Relaxed structures: Zn8SSeTe6

One point defect at a time was put into Zn8SSeTe6: Te-on-Zn antisite (next to 1 S, 1 Se and 2 Te); Te vacancy (site 2 of 3); Te interstitial. The perfect cell has 32 atoms. Its lattice was held, and the atoms relaxed.

Zn8SSeTe6 (Pmm2), relaxed in r2SCAN+D4:
{"group": "Pmm2", "cell": {"a": 8.424, "b": 8.432, "c": 5.91}, "sites": [["S", "1c", 0.5, 0, 0.7497], ["Se", "1a", 0, 0, 0.7524], ["Te", "1b", 0, 0.5, 0.7489], ["Te", "1d", 0.5, 0.5, 0.7473], ["Te", "4i", 0.2524, 0.2401, 0.2495], ["Zn", "2e", 0.2587, 0, 0.9665], ["Zn", "2f", 0.2515, 0.5, 0.0103], ["Zn", "2g", 0, 0.2349, 0.5072], ["Zn", "2h", 0.5, 0.2288, 0.5178]]}

A neutral Te-on-Zn antisite (next to 1 S, 1 Se and 2 Te) in Zn8SSeTe6 (Pmm2), 32-atom cell, relaxed in r2SCAN:
32
Lattice="-8.4567 0 -5.9389 8.4567 0 -5.9389 0 -8.4638 -5.9389" pbc="T T T"
Zn -0.021 -6.471 -14.757
Te -0.034 -4.244 -13.32
Zn 2.129 -4.231 -11.857
Zn -2.129 -4.212 -11.709
Te -6.368 -6.383 -10.396
Te 2.179 -6.385 -10.394
Te 2.089 -2.08 -10.396
Te 6.331 -6.461 -10.344
Te -2.14 -6.444 -10.309
Te -2.126 -2.003 -10.344
Zn 0.071 -6.404 -8.867
Zn -4.315 -6.468 -8.792
Zn 4.256 -6.533 -8.765
Zn -0.021 -1.992 -8.819
Zn 4.141 -1.996 -8.792
Zn -4.201 -1.931 -8.765
S 3.712 0 -7.588
Te -4.189 -4.215 -7.397
Te -0.034 -4.22 -7.381
Te 4.267 -4.249 -7.397
S -4.153 0 -7.388
Se -0.083 0 -7.38
Te 6.298 0 -6.983
Zn -2.181 0 -6.071
Zn -6.057 0 -6.006
Zn 1.974 0 -6.027
Zn 2.129 -4.233 -5.918
Zn -2.129 -4.252 -5.77
Te 2.179 -2.079 -4.455
Te -2.14 -2.02 -4.37
Zn 0.071 -2.059 -2.928
Se 0.491 0 -1.623

A neutral Te-on-Zn antisite (next to 1 S, 1 Se and 2 Te) in Zn8SSeTe6 (Pmm2), 32-atom cell, relaxed in PBEsol:
32
Lattice="-8.3936 0 -5.8924 8.3936 0 -5.8924 0 -8.402 -5.8924" pbc="T T T"
Zn -0.028 -6.428 -14.654
Te -0.045 -4.222 -13.217
Zn 2.115 -4.2 -11.779
Zn -2.112 -4.183 -11.598
Te 6.284 -6.448 -10.299
Te -6.315 -6.329 -10.311
Te 2.16 -6.33 -10.307
Te 2.078 -2.073 -10.311
Te -2.11 -1.954 -10.299
Te -2.125 -6.406 -10.214
Zn 0.069 -6.359 -8.782
Zn -0.028 -1.974 -8.761
Zn 4.234 -6.492 -8.705
Zn -4.281 -6.421 -8.707
Zn 4.113 -1.981 -8.707
Zn -4.159 -1.91 -8.705
S 3.66 0 -7.524
Te -4.144 -4.175 -7.342
Te -0.045 -4.18 -7.324
Te 4.25 -4.227 -7.342
S -4.118 0 -7.333
Se -0.086 0 -7.323
Te 6.24 0 -6.974
Zn -2.167 0 -6.025
Zn 1.945 0 -5.959
Zn 2.115 -4.202 -5.887
Zn -5.996 0 -5.943
Zn -2.112 -4.219 -5.706
Te 2.16 -2.072 -4.415
Te -2.125 -1.996 -4.321
Zn 0.069 -2.043 -2.89
Se 0.502 0 -1.6

A neutral Te vacancy (site 2 of 3) in Zn8SSeTe6 (Pmm2), 32-atom cell, relaxed in r2SCAN:
{"group": "Fmm2", "cell": {"a": 16.913, "b": 16.928, "c": 11.878}, "sites": [["S", "8b", 0.25, 0.25, 0.1239], ["Se", "8c", 0, 0.2497, 0.1333], ["Te", "4a", 0, 0, 0.6256], ["Te", "8d", 0.2334, 0, 0.135], ["Te", "16e", 0.1249, 0.1253, 0.376], ["Te", "16e", 0.1293, 0.1292, 0.8742], ["Zn", "8c", 0, 0.1342, 0.5057], ["Zn", "8c", 0, 0.1608, 0.9775], ["Zn", "8d", 0.0741, 0, 0.246], ["Zn", "8d", 0.1311, 0, 0.7487], ["Zn", "16e", 0.1334, 0.2461, 0.2381], ["Zn", "16e", 0.2477, 0.1305, 0.5141]]}

A neutral Te vacancy (site 2 of 3) in Zn8SSeTe6 (Pmm2), 32-atom cell, relaxed in PBEsol:
{"group": "Fmm2", "cell": {"a": 16.787, "b": 16.804, "c": 11.785}, "sites": [["S", "8b", 0.25, 0.25, 0.1237], ["Se", "8c", 0, 0.2498, 0.1344], ["Te", "4a", 0, 0, 0.6249], ["Te", "8d", 0.2323, 0, 0.1363], ["Te", "16e", 0.1251, 0.1244, 0.3754], ["Te", "16e", 0.1298, 0.1293, 0.8741], ["Zn", "8c", 0, 0.1347, 0.5055], ["Zn", "8c", 0, 0.1604, 0.9781], ["Zn", "8d", 0.0745, 0, 0.244], ["Zn", "8d", 0.1311, 0, 0.7488], ["Zn", "16e", 0.1335, 0.2459, 0.2382], ["Zn", "16e", 0.2476, 0.1304, 0.5146]]}

A neutral Te interstitial in Zn8SSeTe6 (Pmm2), 32-atom cell, relaxed in r2SCAN:
33
Lattice="-8.4567 0 -5.9389 8.4567 0 -5.9389 0 -8.4638 -5.9389" pbc="T T T"
Zn -0.015 -6.467 -14.763
Te -0.014 -4.219 -13.421
Zn -2.321 -8.429 -12.001
Zn 6.768 -8.247 -11.997
Zn 1.556 -8.439 -11.88
Zn 2.08 -4.256 -11.909
Zn -2.132 -4.089 -11.945
Te -1.993 -6.257 -10.557
Te 1.996 -2.111 -10.474
Te -2.125 -1.94 -10.466
Te 2.127 -6.402 -10.41
Te -6.272 -6.507 -10.273
Te 6.35 -6.321 -10.346
Zn -4.052 -6.099 -8.964
Zn 4.233 -6.698 -8.851
Zn 0.023 -6.392 -8.87
Zn 4.017 -2.439 -8.941
Zn -0.078 -2.061 -8.863
Zn -4.261 -1.898 -8.907
S -3.074 -7.881 -7.905
Se 0.301 -8.4 -7.451
Se -0.288 -0.032 -7.458
Te 4.16 -4.535 -7.409
Te -0.022 -4.23 -7.373
Te -4.211 -4.053 -7.412
S -4.223 -0.068 -7.436
Te 3.766 -0.858 -6.895
Zn -6.129 -0.017 -6.086
Zn 2.079 -4.345 -5.81
Zn -2.127 -4.121 -5.829
Te 1.984 -2.131 -4.388
Te -2.238 -1.983 -4.355
Zn -0.095 -1.96 -2.849

A neutral Te interstitial in Zn8SSeTe6 (Pmm2), 32-atom cell, relaxed in PBEsol:
33
Lattice="-8.3936 0 -5.8924 8.3936 0 -5.8924 0 -8.402 -5.8924" pbc="T T T"
Zn -0.026 -6.421 -14.663
Te -0.007 -4.188 -13.327
Zn -2.309 -8.365 -11.898
Zn 6.703 -8.182 -11.93
Zn -2.112 -4.048 -11.856
Zn 1.535 -8.355 -11.809
Zn 2.064 -4.219 -11.805
Te -1.983 -6.206 -10.472
Te 1.982 -2.084 -10.381
Te -2.105 -1.915 -10.389
Te 2.103 -6.349 -10.32
Te 6.288 -6.275 -10.282
Te -6.225 -6.46 -10.188
Zn -4.027 -6.064 -8.87
Zn 4.199 -6.665 -8.786
Zn 0.011 -6.345 -8.792
Zn 3.98 -2.417 -8.842
Zn -0.079 -2.052 -8.788
Zn -4.224 -1.89 -8.842
S -3.022 -7.874 -7.919
Se 0.31 -8.34 -7.394
S -4.188 -0.078 -7.377
Se -0.303 -0.029 -7.41
Te 4.133 -4.516 -7.349
Te -0.021 -4.2 -7.306
Te -4.18 -4.022 -7.347
Te 3.76 -0.863 -6.777
Zn -6.073 -0.013 -6.035
Zn 2.07 -4.317 -5.762
Zn -2.111 -4.075 -5.775
Te 1.981 -2.108 -4.371
Te -2.231 -1.96 -4.307
Zn -0.091 -1.939 -2.835

A neutral Te interstitial in Zn8SSeTe6 (Pmm2), 32-atom cell, relaxed in r2SCAN+D4:
33
Lattice="-8.4237 0 -5.9099 8.4237 0 -5.9099 0 -8.4319 -5.9099" pbc="T T T"
Zn -0.018 -6.445 -14.692
Te -0.012 -4.203 -13.361
Zn -2.315 -8.397 -11.938
Zn 6.745 -8.219 -11.94
Zn 2.073 -4.24 -11.851
Zn -2.124 -4.068 -11.893
Zn 1.542 -8.402 -11.824
Te -1.983 -6.229 -10.511
Te 2.119 -6.375 -10.359
Te 1.987 -2.101 -10.422
Te -2.115 -1.932 -10.415
Te 6.322 -6.297 -10.299
Te -6.246 -6.487 -10.216
Zn -4.034 -6.075 -8.919
Zn 3.999 -2.43 -8.891
Zn -4.245 -1.89 -8.869
Zn 4.217 -6.679 -8.811
Zn 0.02 -6.368 -8.826
Zn -0.077 -2.057 -8.816
S -3.053 -7.857 -7.878
Se 0.308 -8.367 -7.415
Te 4.141 -4.524 -7.373
Te -4.193 -4.035 -7.376
S -4.205 -0.071 -7.4
Se -0.295 -0.034 -7.425
Te -0.021 -4.216 -7.334
Te 3.752 -0.85 -6.852
Zn -6.099 -0.017 -6.053
Zn 2.072 -4.333 -5.776
Zn -2.119 -4.102 -5.798
Te 1.974 -2.122 -4.369
Te -2.232 -1.972 -4.329
Zn -0.098 -1.948 -2.833
